Magnetic moments of Nb4FeGe (P4/mcc)

The starting structure is that of Nb4FeSi (P4/mcc), with Si replaced by Ge.

Method
VASP relaxed the atoms and the lattice in PBE, with PBE PAW potentials (Fe_pv, Ge_d, Nb_pv), a 520 eV cutoff, Gaussian smearing of 0.1 eV and 4×4×5 k-points along the computed cell's own vectors. The spins are collinear and spin–orbit coupling is left out, so no moment has an orbital part. An atom's moment is the part within a sphere round it, so the atoms' moments needn't add up to the cell's.

Computing times, on virtual CPUs of a shared server
Method | k-points | Work | Runs | Total CPU time
PBE (VASP) | 4×4×5 | 1 cell of 12 atoms, relaxed | 6 | 5.5 h
A total includes any relaxation, mostly from another method's geometry, and further runs for band edges, spin states, other properties or references, whose cells and meshes can differ.

The PBE formation energy is against the pure elements, each relaxed by the same method, and has no fitted corrections. In a test on known compounds, such values lay typically 0.05 eV per atom from measured enthalpies, and over 0.18 in one case of ten. It doesn't show whether the crystal is stable against other compounds.

Results
Property | Method and value
Net spin moment of the 12-atom cell | PBE gives 0.00 μB
Formation energy | PBE gives −0.215 eV/atom
Volume | PBE gives 16.70 Å³ per atom

In PBE the state given has no atom with a moment of 0.1 μB or more, and no gap or one of under 0.1 eV. Its spins started with sizes of 3 μB on Fe. The crystal was first relaxed from a start with parallel spins, and two other patterns of signs were then tried at that geometry. Both ended with much the same moments as the first. An order that wasn't tried may lie lower. The relaxation kept the symmetry of the atoms and their starting spins. Any distortions of under 0.02 Å were then averaged out.

Structure
The crystal is tetragonal (P4/mcc). Its 12-atom cell in extended XYZ format, in Å:
12
Lattice="6.227 0 0 0 6.227 0 0 0 5.1686" pbc="T T T"
Fe 0 0 3.876
Fe 0 0 1.292
Ge 3.114 3.114 3.876
Ge 3.114 3.114 1.292
Nb 0.914 2.05 0
Nb 2.05 5.313 0
Nb 5.313 4.177 0
Nb 4.177 5.313 2.584
Nb 0.914 4.177 2.584
Nb 5.313 2.05 2.584
Nb 4.177 0.914 0
Nb 2.05 0.914 2.584

Spin moments in μB, in the same order of atoms:
PBE: 0.00 0.00 0.00 0.00 0.00 0.00 0.00 0.00 0.00 0.00 0.00 0.00